Relaxed structures: LuScO2

In LuScO2, every Lu atom was replaced by La, Gd or Er. Each began in the structure of LuScO2, and the atoms and the lattice relaxed within its symmetry.

LuScO2 (R-3m), relaxed in PBEsol (our DFT code):
{"group": "R-3m", "cell": {"a": 3.451, "c": 18.133}, "sites": [["Lu", "3a", 0, 0, 0], ["O", "6c", 0, 0, 0.3894], ["Sc", "3b", 0, 0, 0.5]]}

LuScO2 (R-3m), relaxed in MS-B86bl (VASP):
{"group": "R-3m", "cell": {"a": 3.498, "c": 18.442}, "sites": [["Lu", "3a", 0, 0, 0], ["O", "6c", 0, 0, 0.3891], ["Sc", "3b", 0, 0, 0.5]]}

LuScO2 (R-3m), relaxed in r2SCAN50 (VASP):
{"group": "R-3m", "cell": {"a": 3.476, "c": 18.208}, "sites": [["Lu", "3a", 0, 0, 0], ["O", "6c", 0, 0, 0.3895], ["Sc", "3b", 0, 0, 0.5]]}

LaScO2 (R-3m), relaxed in r2SCAN (our DFT code):
{"group": "R-3m", "cell": {"a": 3.842, "c": 18.351}, "sites": [["La", "3a", 0, 0, 0], ["O", "6c", 0, 0, 0.3915], ["Sc", "3b", 0, 0, 0.5]]}

LaScO2 (R-3m), relaxed in MS-B86bl (VASP):
{"group": "R-3m", "cell": {"a": 3.842, "c": 18.545}, "sites": [["La", "3a", 0, 0, 0], ["O", "6c", 0, 0, 0.391], ["Sc", "3b", 0, 0, 0.5]]}

LaScO2 (R-3m), relaxed in HSE06 (our DFT code):
{"group": "R-3m", "cell": {"a": 3.845, "c": 18.226}, "sites": [["La", "3a", 0, 0, 0], ["O", "6c", 0, 0, 0.3914], ["Sc", "3b", 0, 0, 0.5]]}

GdScO2 (R-3m), spin-polarized, relaxed in MS-B86bl (VASP):
{"group": "R-3m", "cell": {"a": 3.641, "c": 18.469}, "sites": [["Gd", "3a", 0, 0, 0], ["O", "6c", 0, 0, 0.39], ["Sc", "3b", 0, 0, 0.5]]}

GdScO2 (R-3m), spin-polarized, relaxed in r2SCAN50 (VASP):
{"group": "R-3m", "cell": {"a": 3.624, "c": 18.203}, "sites": [["Gd", "3a", 0, 0, 0], ["O", "6c", 0, 0, 0.3904], ["Sc", "3b", 0, 0, 0.5]]}

GdScO2 (R-3m), spin-polarized, relaxed in HSE06 (our DFT code):
{"group": "R-3m", "cell": {"a": 3.644, "c": 18.164}, "sites": [["Gd", "3a", 0, 0, 0], ["O", "6c", 0, 0, 0.3903], ["Sc", "3b", 0, 0, 0.5]]}

ErScO2 (R-3m), spin-polarized, relaxed in r2SCAN (our DFT code):
{"group": "R-3m", "cell": {"a": 3.532, "c": 18.399}, "sites": [["Er", "3a", 0, 0, 0], ["O", "6c", 0, 0, 0.3915], ["Sc", "3b", 0, 0, 0.5]]}

ErScO2 (R-3m), spin-polarized, relaxed in MS-B86bl (VASP):
{"group": "R-3m", "cell": {"a": 3.556, "c": 18.592}, "sites": [["Er", "3a", 0, 0, 0], ["O", "6c", 0, 0, 0.3915], ["Sc", "3b", 0, 0, 0.5]]}

ErScO2 (R-3m), spin-polarized, relaxed in HSE06 (our DFT code):
{"group": "R-3m", "cell": {"a": 3.558, "c": 18.378}, "sites": [["Er", "3a", 0, 0, 0], ["O", "6c", 0, 0, 0.3926], ["Sc", "3b", 0, 0, 0.5]]}

GdScO2 (R-3m), held on the lattice of LuScO2, spin-polarized, relaxed in PBEsol (our DFT code):
{"group": "R-3m", "cell": {"a": 3.451, "c": 18.129}, "sites": [["Gd", "3a", 0, 0, 0], ["O", "6c", 0, 0, 0.3918], ["Sc", "3b", 0, 0, 0.5]]}

GdScO2 (R-3m), held on the lattice of LuScO2, spin-polarized, relaxed in r2SCAN (our DFT code):
{"group": "R-3m", "cell": {"a": 3.466, "c": 18.289}, "sites": [["Gd", "3a", 0, 0, 0], ["O", "6c", 0, 0, 0.3918], ["Sc", "3b", 0, 0, 0.5]]}

GdScO2 (R-3m), held on the lattice of LuScO2, spin-polarized, relaxed in MS-B86bl (VASP):
{"group": "R-3m", "cell": {"a": 3.498, "c": 18.433}, "sites": [["Gd", "3a", 0, 0, 0], ["O", "6c", 0, 0, 0.3912], ["Sc", "3b", 0, 0, 0.5]]}

GdScO2 (R-3m), held on the lattice of LuScO2, spin-polarized, relaxed in HSE06 (our DFT code):
{"group": "R-3m", "cell": {"a": 3.491, "c": 18.176}, "sites": [["Gd", "3a", 0, 0, 0], ["O", "6c", 0, 0, 0.3916], ["Sc", "3b", 0, 0, 0.5]]}
